Computed properties of BaFe2TiO6 (P4/mmm)

This crystal was modelled from BaFe2ZrO6 (P4/mmm; itself made from LaAlO3 by substitution) by replacing Zr by Ti.

VASP relaxed the cell in PBEsol, with PBE PAW potentials (O, Ti_sv, Fe, Ba_sv_GW), a 520 eV cutoff, Gaussian smearing of 0.1 eV. A copy was also relaxed with the machine-learned potential PET-OMat-S.

Computing times, on virtual CPUs of a shared server
Method | k-points | One run
PBEsol (VASP) | 9×9×5 | 8.8 min on 6 CPUs
PET-OMat-S | n/a | under 1 s on 1 CPU
One run is the wall time to compute the 10-atom cell from scratch, at fixed geometry with those k-points, plus any analysis of its bands, orbitals and charges, which differs between methods.

A machine-learned potential finds that this structure, once disturbed, distorts and gains at least 434 meV per atom. PBEsol often misses the gap of magnetic compounds like this one. Bulk BaFe2TiO6 was computed with parallel spins. At its relaxed geometry under PBEsol, one antiparallel start ends about 200 meV per magnetic atom higher, and no other order was tried.

The crystal is tetragonal (P4/mmm). Its primitive cell in JSON:
{"lattice_angstrom": [[3.7744, 0.0, 0.0], [0.0, 3.7744, 0.0], [0.0, 0.0, 7.3837]], "species": ["O", "O", "O", "O", "O", "O", "Fe", "Fe", "Ti", "Ba"], "fractional": [[0.5, 0.0, 0.7074], [0.0, 0.5, 0.7074], [0.0, 0.0, 0.0], [0.5, 0.0, 0.2926], [0.0, 0.5, 0.2926], [0.0, 0.0, 0.5], [0.0, 0.0, 0.741], [0.0, 0.0, 0.259], [0.5, 0.5, 0.5], [0.5, 0.5, 0.0]]}

Property | Method and value
Volume per atom (Å³) | PET-OMat-S gives 11.85

At 0 K, PET-OMat-S finds it unstable, with imaginary vibration at the zone centre (down to 329i cm⁻¹).